Ag4In4S6TeSe (P1)

This crystal was built from Ag2Tl2S3Se (C2) by replacing 50% of the Se by Te in an ordered pattern, then replacing Tl by In.

VASP relaxed the cell in r2SCAN, with PBE PAW potentials (S, Se, Ag, In_d, Te), a 450 eV cutoff, Gaussian smearing of 0.02 eV. That geometry also served for the hybrid HSE06 (VASP).

Computing times, on virtual CPUs of a shared AMD EPYC server
Method | k-points | One run
r2SCAN (VASP) | 4×4×3 | not given
r2SCAN (GPAW) | 4×4×3 | 31 min on 8 CPUs
MS0 (VASP) | 4×4×3 | not given
mBJ (VASP) | 4×4×3 | not given
SCAN0 (VASP) | 2×2×2 | not given
HSE06 (VASP) | 3×3×2 | not given
One run is the wall time to compute the 16-atom cell from scratch, at fixed geometry with those k-points, plus any analysis of its bands, orbitals and charges, which differs between methods. Semilocal runs correct the energies, forces and stresses of HSE06 (VASP) for a coarse k-mesh, and a single run's time leaves them out.

Spin-orbit coupling is left out of the properties listed below, though the crystal holds Te. The formation energy's elemental references include the S8 molecule. The HSE06 k-mesh is coarse, which can put its gap about 0.1 eV off.

The crystal is triclinic, P1 (No. 1), with a = 7.143 Å, b = 7.207 Å, c = 8.483 Å, α = 91.0°, β = 90.2°, γ = 107.5°. Its sites are S (0.632, 0.631, 0.133), (0.130, 0.131, 0.629), (0.115, 0.620, 0.879), (0.615, 0.114, 0.386), (0.634, 0.129, 0.861), (0.134, 0.635, 0.370); Te (0.139, 0.139, 0.135); Se (0.624, 0.624, 0.628); Ag (0.490, 0.757, 0.893), (0.983, 0.268, 0.401), (0.549, 0.259, 0.124), (0.019, 0.759, 0.625); In (0.999, 0.257, 0.864), (0.501, 0.749, 0.374), (0.997, 0.738, 0.127), (0.495, 0.246, 0.626).

Method | Band gap (eV) | Formation energy (eV/atom) | Volume per atom (Å³) | Harmonic-mean electron mass (m_e)
r2SCAN | 0.69 | −0.536 | 26.02 | 0.111
HSE06 | 1.29 | n/a | n/a | n/a

In r2SCAN the gap is direct; the valence edge is mainly S p and Ag d. SCAN0 typically makes a semiconductor's gap 0.7 eV too wide. The hybrid SCAN0 in the program VASP disagrees on the band gap, giving 2.16 eV. WC in the program GPAW disagrees on the band gap, giving 0.16 eV.

At 0 K, the machine-learned potential PET-MAD-S 1.6 finds no imaginary vibration at the zone centre.